In3Ga2Te5 (I4/mmm)

The starting structure is that of InTe (Fm-3m), with 2/5 of the In replaced by Ga in one ordered arrangement.

Structure relaxed by r2SCAN in our DFT code. Relaxed separately: PBEsol (our DFT code) and the machine-learned potential PET-OMat-S.

Computing times, on virtual CPUs of a shared AMD EPYC server
Method | k-points | One run
r2SCAN (our DFT code) | 8×8×8 | 2.2 min on 1 CPU
r2SCAN (VASP) | 8×8×8 | not given
PBEsol (our DFT code) | 8×8×8 | 71 s on 1 CPU
r2SCAN-L (VASP) | 8×8×8 | not given
r2SCAN+SOC (our DFT code) | 8×8×8 | 72 s on 6 CPUs
HSE06 (our DFT code) | 8×8×8 | 49 s on 16 CPUs
HSE12 (our DFT code) | 8×8×8 | 64 s on 16 CPUs
PET-OMat-S | n/a | under 1 s on 1 CPU
One run is the wall time to compute the 10-atom cell from scratch, at fixed geometry with those k-points, plus any analysis of its bands, orbitals and charges, which differs between methods.

The density of states is a broadened average over interpolated bands, and can be 20% or more from the value at the Fermi level itself.

Tetragonal, I4/mmm (No. 139), with a = 4.336 Å, c = 30.232 Å
Ga 4e (0, 0, 0.0982)
In 4e (0, 0, 0.3007), 2b (0, 0, 1/2)
Te 4e (0, 0, 0.1988), 4e (0, 0, 0.4006), 2a (0, 0, 0)

Property | r2SCAN | PBEsol | PET-OMat-S
Formation energy (eV/atom) | −0.309 | −0.246 | −0.253
Volume per atom (Å³) | 28.42 | 27.47 | 29.31
Bulk modulus (GPa) | n/a | 50 | 39
Density of states at E_F (states/eV per atom) | 0.41 | 0.42 | n/a
Highest phonon at Γ (cm⁻¹) | n/a | 129 | 115

It has no band gap in r2SCAN. It has none in HSE06 or HSE12 either.

At 0 K, PBEsol finds no imaginary vibration at the zone centre.